Monoclinic Rb3KCr2O5 from first principles

The starting structure is that of Rb4Fe2O5 (C2/c), with Fe replaced by Cr, and the Rb on one of its sites replaced by K.

VASP relaxed the atoms and the lattice in PBE+U, with PBE PAW potentials (O, K_sv, Cr_pv, Rb_sv), a 520 eV cutoff, Gaussian smearing of 0.05 eV, U = 3.7 eV on Cr d and 3×3×3 k-points along the computed cell's own vectors. r2SCAN was run once at that geometry, with no U, from the same starting spins. Its potential for Cr has the 3p shell in the core. The spins are collinear and spin–orbit coupling is left out, so no moment has an orbital part. An atom's moment is the part within a sphere round it, so the atoms' moments needn't add up to the cell's. In a test, such moments on V to Ni lay typically 0.2 to 0.4 μB from measured ordered moments. In a test, a search of spin orders like the one below ended with antiparallel spins for three in four known antiferromagnets, and with parallel ones for seven in eight ferromagnets.

Computing times, on virtual CPUs of a shared server
Method | k-points | Work | Runs | Total CPU time
PBE+U (VASP) | 3×3×3 | 1 cell of 22 atoms, relaxed | 10 | 4.6 h
r2SCAN (VASP) | 3×3×3 | 1 cell of 22 atoms, fixed geometry | 1 | 60 min
A total includes any relaxation, mostly from another method's geometry, and further runs for band edges, spin states, other properties or references, whose cells and meshes can differ.

The PBE+U formation energy is against the pure elements, each relaxed by the same method but with no U on Cr. It includes the fitted corrections of Wang et al. (2021) that the Materials Project uses: −0.687 eV for each O and −1.999 eV for each Cr. In a test on known compounds, such values lay typically 0.05 eV per atom from measured enthalpies, and over 0.18 in one case of ten. It doesn't show whether the crystal is stable against other compounds.

The crystal is monoclinic (C2/c). Its 22-atom cell in fractional coordinates:
a, b, c = 9.453, 9.453, 7.041 Å; α, β, γ = 94.22°, 94.22°, 132.66°
O 0.3957 0.2286 0.0416
O 0.9589 0.2424 0.1151
O 0.2286 0.3957 0.5416
O 0.0411 0.7576 0.8849
O 0.2424 0.9589 0.6151
O 0.5 0 0
O 0.7714 0.6043 0.4584
O 0.7576 0.0411 0.3849
O 0.6043 0.7714 0.9584
O 0 0.5 0.5
K 0.5224 0.4776 0.75
K 0.4776 0.5224 0.25
Cr 0.0042 0.3084 0.3954
Cr 0.3084 0.0042 0.8954
Cr 0.9958 0.6916 0.6046
Cr 0.6916 0.9958 0.1046
Rb 0.9654 0.0346 0.75
Rb 0.0346 0.9654 0.25
Rb 0.811 0.4513 0.0948
Rb 0.5487 0.189 0.4052
Rb 0.4513 0.811 0.5948
Rb 0.189 0.5487 0.9052

Spin moments in μB, in the same order of atoms:
PBE+U: −0.02 0.00 −0.02 0.00 0.00 0.00 0.02 0.00 0.02 0.00 0.00 0.00 2.80 2.80 −2.80 −2.80 0.00 0.00 0.00 0.00 0.00 0.00
r2SCAN: 0.00 0.00 0.00 0.00 0.00 0.00 0.00 0.00 0.00 0.00 0.00 0.00 2.62 2.62 −2.62 −2.62 0.00 0.00 0.00 0.00 0.00 0.00

Property | Method and value
Net spin moment of the 22-atom cell | PBE+U gives 0.00 μB, r2SCAN gives 0.00 μB
Formation energy | PBE+U gives −1.777 eV/atom
Volume | PBE+U gives 20.67 Å³ per atom

In PBE+U the state given has antiparallel spins that cancel, and a gap at the computed k-points. Its spins started with sizes of 4 μB on Cr. The crystal was first relaxed from a start with parallel spins, and two other patterns of signs were then tried at that geometry. The lower lay 19 meV per atom of Cr below the first state, so it was relaxed in its turn and is the one given. The first had parallel spins, with a net moment of 12.00 μB for this cell. An order that wasn't tried may lie lower. The relaxation kept the symmetry of the atoms and their starting spins. Any distortions of under 0.02 Å were then averaged out.